Relaxed structures: AuAg9InSn

In AuAg9InSn, one Ag atom in 18 (next to 8 Ag, 2 Au and 2 Sn) was replaced by Li or Mg. All runs used one cell of 24 atoms, in which the atoms and the lattice relaxed.

Li substituting for Ag (next to 8 Ag, 2 Au and 2 Sn) in AuAg9InSn (Pm), 1 in 18, relaxed in PBEsol (VASP):
24
Lattice="-4.0886 5.8257 -0.0229 4.0886 5.8257 -0.0229 0 -2.8785 -8.7512" pbc="T T T"
Ag -0.013 0.026 -8.755
Au 0.016 2.954 -8.766
Au 4.073 2.954 -8.766
Ag 0.013 5.851 -8.778
Li 2.044 4.29 -7.432
Ag -2.044 4.356 -7.354
Ag -2.044 1.49 -7.341
Ag 2.044 1.516 -7.346
Sn -0.016 0.016 -5.879
Ag 0.014 2.948 -5.882
Sn 0.016 5.841 -5.902
Ag -0.014 8.773 -5.905
Ag -2.044 1.495 -4.365
Ag 2.044 1.476 -4.402
Ag -2.044 4.384 -4.377
Ag 2.044 4.39 -4.399
Ag 0.006 0.027 -2.886
In 0.015 2.936 -2.891
Ag -0.006 5.853 -2.909
In -0.015 8.762 -2.914
Ag -2.044 7.275 -1.455
Ag -2.044 4.388 -1.447
Ag 2.044 4.415 -1.447
Ag 2.044 7.276 -1.449

Mg substituting for Ag (next to 8 Ag, 2 Au and 2 Sn) in AuAg9InSn (Pm), 1 in 18, relaxed in PBEsol (VASP):
24
Lattice="-4.1486 5.8141 -0.0318 4.1486 5.8141 -0.0318 0 -2.8594 -8.7195" pbc="T T T"
Mg 2.074 4.285 -7.424
Ag -2.074 1.489 -7.319
Ag 2.074 1.487 -7.327
Ag -2.074 4.349 -7.337
Ag 0.002 2.95 -5.862
Sn -0.022 5.862 -5.858
Ag -0.002 8.765 -5.893
Sn 0.022 0.048 -5.826
Ag -2.074 1.499 -4.365
Ag 2.074 1.505 -4.364
Ag -2.074 4.379 -4.363
Ag 2.074 4.396 -4.391
Ag 0.011 0.031 -2.877
In 0.013 2.939 -2.888
Ag -0.011 5.845 -2.908
In -0.013 8.753 -2.92
Ag -2.074 4.384 -1.451
Ag 2.074 4.403 -1.458
Ag -2.074 7.263 -1.46
Ag 2.074 7.267 -1.502
Ag -0.007 2.898 -0.015
Au 0.009 5.811 -0.035
Au 4.14 5.811 -0.035
Ag 0.007 8.713 -0.047
